Relaxed structures: Ca5RhPd4

Films of Ca5RhPd4 were cut with (110) or (101) faces. Each has the bulk's composition, and bare surfaces. Indices refer to the conventional cell of the ordered crystal (P4/mmm). On the cubic axes of the simpler crystal in which Rh and Pd aren't told apart, (110) is of the type {110} and (101) is of the type {510}. The in-plane lattice was held at the bulk's, and all atoms relaxed.

Ca5RhPd4 (P4/mmm), relaxed in PBEsol:
{"group": "P4/mmm", "cell": {"a": 3.506, "c": 16.567}, "sites": [["Ca", "1a", 0, 0, 0], ["Ca", "2g", 0, 0, 0.2023], ["Ca", "2g", 0, 0, 0.4039], ["Pd", "2h", 0.5, 0.5, 0.1011], ["Pd", "2h", 0.5, 0.5, 0.3027], ["Rh", "1d", 0.5, 0.5, 0.5]]}

Ca5RhPd4 (P4/mmm), relaxed in r2SCAN+rVV10:
{"group": "P4/mmm", "cell": {"a": 3.521, "c": 16.649}, "sites": [["Ca", "1a", 0, 0, 0], ["Ca", "2g", 0, 0, 0.2023], ["Ca", "2g", 0, 0, 0.4038], ["Pd", "2h", 0.5, 0.5, 0.101], ["Pd", "2h", 0.5, 0.5, 0.3026], ["Rh", "1d", 0.5, 0.5, 0.5]]}

The (110) surface of Ca5RhPd4 (P4/mmm), 9.9 Å film, relaxed in r2SCAN:
40
Lattice="16.755 0 0 0 5.0072 0 0 0 20.4569" pbc="T T F"
Ca 3.398 2.504 6.324
Ca 13.357 2.504 6.324
Ca 0 2.504 6.357
Ca 6.769 2.504 6.455
Ca 9.986 2.504 6.455
Pd 1.698 0 6.697
Pd 5.098 0 6.711
Pd 11.657 0 6.711
Pd 15.057 0 6.697
Rh 8.377 0 6.825
Pd 1.705 2.504 8.761
Pd 4.999 2.504 8.787
Pd 11.756 2.504 8.787
Pd 15.05 2.504 8.761
Rh 8.377 2.504 8.861
Ca 0 0 9.04
Ca 3.376 0 9.033
Ca 13.379 0 9.033
Ca 6.75 0 9.082
Ca 10.005 0 9.082
Ca 0 2.504 11.416
Ca 3.376 2.504 11.424
Ca 6.75 2.504 11.374
Ca 10.005 2.504 11.374
Ca 13.379 2.504 11.424
Rh 8.377 0 11.596
Pd 1.705 0 11.696
Pd 4.999 0 11.67
Pd 11.756 0 11.67
Pd 15.05 0 11.696
Rh 8.377 2.504 13.632
Pd 5.098 2.504 13.746
Pd 11.657 2.504 13.746
Pd 1.698 2.504 13.76
Pd 15.057 2.504 13.76
Ca 6.769 0 14.002
Ca 9.986 0 14.002
Ca 0 0 14.099
Ca 3.398 0 14.133
Ca 13.357 0 14.133

The (110) surface of Ca5RhPd4 (P4/mmm), 9.9 Å film, relaxed in PBEsol:
40
Lattice="16.5659 0 0 0 4.9579 0 0 0 20.4569" pbc="T T F"
Ca 3.356 2.479 6.34
Ca 13.21 2.479 6.34
Ca 0 2.479 6.369
Ca 6.688 2.479 6.459
Ca 9.877 2.479 6.459
Pd 1.677 0 6.748
Pd 14.889 0 6.748
Pd 5.03 0 6.77
Pd 11.536 0 6.77
Rh 8.283 0 6.897
Pd 1.683 2.479 8.742
Pd 14.883 2.479 8.742
Pd 4.943 2.479 8.762
Rh 8.283 2.479 8.823
Pd 11.622 2.479 8.762
Ca 0 0 9.067
Ca 3.334 0 9.064
Ca 6.667 0 9.114
Ca 9.899 0 9.114
Ca 13.231 0 9.064
Ca 6.667 2.479 11.343
Ca 9.899 2.479 11.343
Ca 0 2.479 11.39
Ca 3.334 2.479 11.393
Ca 13.231 2.479 11.393
Rh 8.283 0 11.633
Pd 1.683 0 11.715
Pd 4.943 0 11.694
Pd 11.622 0 11.694
Pd 14.883 0 11.715
Rh 8.283 2.479 13.56
Pd 1.677 2.479 13.709
Pd 5.03 2.479 13.687
Pd 11.536 2.479 13.687
Pd 14.889 2.479 13.709
Ca 6.688 0 13.998
Ca 9.877 0 13.998
Ca 0 0 14.088
Ca 3.356 0 14.117
Ca 13.21 0 14.117

The (110) surface of Ca5RhPd4 (P4/mmm), 9.9 Å film, relaxed in r2SCAN+rVV10:
40
Lattice="16.6489 0 0 0 4.9793 0 0 0 20.4569" pbc="T T F"
Ca 3.376 2.49 6.322
Ca 13.272 2.49 6.322
Ca 0 2.49 6.355
Ca 6.725 2.49 6.451
Ca 9.924 2.49 6.451
Pd 1.688 0 6.723
Pd 5.062 0 6.736
Pd 11.587 0 6.736
Pd 14.961 0 6.723
Rh 8.324 0 6.844
Pd 1.694 2.49 8.76
Pd 4.971 2.49 8.784
Pd 11.678 2.49 8.784
Pd 14.955 2.49 8.76
Rh 8.324 2.49 8.86
Ca 3.355 0 9.049
Ca 13.294 0 9.049
Ca 0 0 9.055
Ca 6.705 0 9.094
Ca 9.944 0 9.094
Ca 0 2.49 11.402
Ca 3.355 2.49 11.408
Ca 6.705 2.49 11.363
Ca 9.944 2.49 11.363
Ca 13.294 2.49 11.408
Rh 8.324 0 11.597
Pd 1.694 0 11.697
Pd 4.971 0 11.672
Pd 11.678 0 11.672
Pd 14.955 0 11.697
Rh 8.324 2.49 13.613
Pd 1.688 2.49 13.734
Pd 5.062 2.49 13.721
Pd 11.587 2.49 13.721
Pd 14.961 2.49 13.734
Ca 6.725 0 14.006
Ca 9.924 0 14.006
Ca 0 0 14.102
Ca 3.376 0 14.135
Ca 13.272 0 14.135

The (101) surface of Ca5RhPd4 (P4/mmm), 10.3 Å film, relaxed in r2SCAN:
30
Lattice="17.125 0 0 0 3.5406 0 0 0 22.6512" pbc="T T F"
Ca 6.827 0 6.087
Pd 0.411 1.77 6.824
Ca 10.302 0 7.045
Pd 4.914 1.77 7.359
Ca 2.459 0 7.9
Ca 15.548 0 7.851
Rh 8.183 1.77 7.949
Pd 11.34 1.77 9.004
Ca 6.03 0 9.293
Pd 0.256 1.77 9.545
Pd 14.011 1.77 9.562
Pd 3.771 1.77 10.096
Ca 9.178 0 10.19
Ca 12.337 0 11.223
Ca 15.638 0 11.326
Rh 7.075 1.77 11.326
Ca 1.814 0 11.429
Ca 4.972 0 12.461
Pd 10.379 1.77 12.556
Pd 0.139 1.77 13.089
Pd 13.894 1.77 13.107
Ca 8.12 0 13.359
Pd 2.81 1.77 13.647
Rh 5.967 1.77 14.702
Ca 11.691 0 14.752
Ca 15.727 0 14.8
Pd 9.236 1.77 15.292
Ca 3.848 0 15.606
Pd 13.739 1.77 15.828
Ca 7.323 0 16.564

The (101) surface of Ca5RhPd4 (P4/mmm), 10.3 Å film, relaxed in PBEsol:
30
Lattice="16.9327 0 0 0 3.5058 0 0 0 22.6512" pbc="T T F"
Ca 6.773 0 6.125
Pd 0.396 1.753 6.856
Ca 10.208 0 7.084
Pd 4.886 1.753 7.394
Ca 2.436 0 7.917
Ca 15.347 0 7.864
Rh 8.106 1.753 7.988
Pd 11.21 1.753 9.04
Ca 5.984 0 9.307
Pd 0.229 1.753 9.552
Pd 13.861 1.753 9.591
Pd 3.741 1.753 10.089
Ca 9.088 0 10.215
Ca 12.201 0 11.25
Ca 15.462 0 11.326
Rh 6.996 1.753 11.326
Ca 1.79 0 11.401
Ca 4.903 0 12.437
Pd 10.25 1.753 12.562
Pd 0.13 1.753 13.06
Pd 13.762 1.753 13.099
Ca 8.008 0 13.344
Pd 2.782 1.753 13.611
Ca 11.555 0 14.734
Rh 5.885 1.753 14.663
Ca 15.577 0 14.787
Pd 9.105 1.753 15.257
Ca 3.783 0 15.567
Pd 13.595 1.753 15.795
Ca 7.218 0 16.526

The (101) surface of Ca5RhPd4 (P4/mmm), 10.3 Å film, relaxed in r2SCAN+rVV10:
30
Lattice="17.0171 0 0 0 3.5209 0 0 0 22.6512" pbc="T T F"
Ca 6.783 0 6.102
Pd 0.4 1.76 6.836
Ca 10.257 0 7.06
Pd 4.877 1.76 7.382
Ca 15.422 0 7.846
Ca 2.438 0 7.911
Rh 8.134 1.76 7.975
Pd 11.27 1.76 9.028
Ca 5.998 0 9.3
Pd 0.237 1.76 9.547
Pd 13.929 1.76 9.576
Pd 3.752 1.76 10.106
Ca 9.128 0 10.2
Ca 12.264 0 11.237
Ca 15.539 0 11.326
Rh 7.03 1.76 11.326
Ca 1.797 0 11.414
Ca 4.933 0 12.451
Pd 10.309 1.76 12.545
Pd 0.132 1.76 13.076
Pd 13.824 1.76 13.104
Ca 8.063 0 13.351
Pd 2.791 1.76 13.623
Ca 11.622 0 14.741
Rh 5.926 1.76 14.676
Ca 15.657 0 14.806
Pd 9.184 1.76 15.269
Ca 3.804 0 15.591
Pd 13.66 1.76 15.816
Ca 7.278 0 16.549
